Trigonal Ca2Mg3Pd from first principles

The starting structure is a calculated one from the Alexandria database (agm005686017).

Method
r2SCAN: meta-GGA DFT (VASP), gave the structure
PBEsol: plane-wave DFT (VASP), relaxed for itself
PET-OMat-S: machine-learned potential, relaxed for itself
HSE06: hybrid DFT (VASP), at the r2SCAN geometry

Computing times, on virtual CPUs of a shared AMD EPYC server
Method | k-points | One run
r2SCAN (VASP) | 8×8×8 | not given
r2SCAN (GPAW) | 8×8×8 | 3.9 min on 8 CPUs
PBEsol (VASP) | 8×8×8 | not given
MS-B86bl (VASP) | 8×8×8 | not given
r2SCAN+rVV10 (VASP) | 8×8×8 | not given
HSE06 (VASP) | 8×8×8 | not given
HSE12 (VASP) | 8×8×8 | not given
PET-OMat-S | n/a | under 1 s on 1 CPU
One run is the wall time to compute the 6-atom cell from scratch, at fixed geometry with those k-points, plus any analysis of its bands, orbitals and charges, which differs between methods. HSE06 (VASP) takes its exact exchange from every second k-point along each axis. HSE12 (VASP) takes its exact exchange from every second k-point along each axis.

HSE06 tends to make a metal's bands too wide and its moments too large, so a GGA is often nearer to measurement. The density of states is a broadened average over interpolated bands, and can be 20% or more from the value at the Fermi level itself. The k-mesh alone can make changes of about 3% in the density of states, so its trend here is hardly resolved.

Properties
Formation energy (eV/atom): r2SCAN gives −0.287, PBEsol gives −0.279, PET-OMat-S gives −0.306
Bulk modulus (GPa): PET-OMat-S gives 41
Density of states within 0.4 eV of E_F (states/eV per atom): r2SCAN gives 0.58, PBEsol gives 0.63, HSE06 gives 0.47
Shear modulus (GPa): PET-OMat-S gives 20

Stability
At 0 K, PBEsol finds no imaginary vibration at the zone centre.

Structure
The crystal is trigonal (R-3m). Its primitive cell in extended XYZ format, in Å:
6
Lattice="2.9986 1.7313 4.7344 -2.9986 1.7313 4.7344 0 -3.4625 4.7344" pbc="T T T"
Mg 0 -1.731 2.367
Mg 1.499 0.866 2.367
Mg -1.499 0.866 2.367
Ca 0 0 5.296
Ca 0 0 8.907
Pd 0 0 0